Tetragonal BaSrBi3Sb3 from first principles

This crystal was built from BaSrBi6 (P4/mmm; itself made from BaBi3 by substitution) by replacing 50% of the Bi by Sb in an ordered pattern.

How was it computed?
PBEsol: plane-wave DFT (VASP), gave the structure
MACE-MPA-0: machine-learned potential, relaxed for itself

Computing times, on virtual CPUs of a shared server
Method | k-points | One run
PBEsol (VASP) | 7×7×4 | 3 min on 2 CPUs
r2SCAN (VASP) | 7×7×4 | 13 min on 1 CPU
MACE-MPA-0 | n/a | under 1 s on 1 CPU
One run is the wall time to compute the 8-atom cell from scratch, at fixed geometry with those k-points, plus any analysis of its bands, orbitals and charges, which differs between methods.

A machine-learned potential finds that this structure, once disturbed, distorts and gains at least 10 meV per atom. The density of states is a broadened average over interpolated bands, and can be 20% or more from the value at the Fermi level itself.

What does the calculation predict?
Property | Method and value
Formation energy (eV/atom) | PBEsol gives −0.477, MACE-MPA-0 gives −0.440
Volume per atom (Å³) | PBEsol gives 30.39, MACE-MPA-0 gives 32.20
Density of states within 0.4 eV of E_F (states/eV per atom) | PBEsol gives 0.57

It has no band gap in PBEsol, and the states at the Fermi level are mainly Bi p and Sb p.

What is known of its stability?
At 0 K, MACE-MPA-0 finds a vibration that is very soft or unstable.

Where are the atoms?
The crystal is tetragonal (P-4m2). Its primitive cell in extended XYZ format, in Å:
8
Lattice="4.9186 0 0 0 0 -4.9186 0 10.0479 0" pbc="T T T"
Sr 0 5.024 0
Ba 0 0 0
Sb 2.459 0 -2.459
Sb 2.459 2.556 0
Sb 0 7.492 -2.459
Bi 0 2.543 -2.459
Bi 2.459 5.024 -2.459
Bi 2.459 7.505 0